Relaxed structures: Fe2GeSi

Hydrostatic pressure was applied to Fe2GeSi. The atoms and the lattice relaxed at each pressure.

Fe2GeSi (P21), at 1.5 GPa, spin-polarized, relaxed in PBE (VASP):
{"group": "P2_1", "cell": {"a": 4.554, "b": 4.553, "c": 4.562, "beta": 90.71}, "sites": [["Fe", "2a", 0.1332, 0.1378, 0.8817], ["Fe", "2a", 0.3583, 0.864, 0.3921], ["Ge", "2a", 0.3415, 0.6557, 0.9044], ["Si", "2a", 0.1551, 0.3425, 0.4111]]}

Fe2GeSi (P21), at 3 GPa, spin-polarized, relaxed in PBE (VASP):
{"group": "P2_1", "cell": {"a": 4.542, "b": 4.541, "c": 4.55, "beta": 90.71}, "sites": [["Fe", "2a", 0.1336, 0.1382, 0.8822], ["Fe", "2a", 0.358, 0.8637, 0.3923], ["Ge", "2a", 0.3416, 0.6556, 0.9044], ["Si", "2a", 0.155, 0.3426, 0.411]]}

Fe2GeSi (P21), at 4.5 GPa, spin-polarized, relaxed in PBE (VASP):
{"group": "P2_1", "cell": {"a": 4.531, "b": 4.53, "c": 4.538, "beta": 90.71}, "sites": [["Fe", "2a", 0.134, 0.1385, 0.8827], ["Fe", "2a", 0.3577, 0.8633, 0.3926], ["Ge", "2a", 0.3417, 0.6555, 0.9043], ["Si", "2a", 0.1549, 0.3427, 0.4108]]}
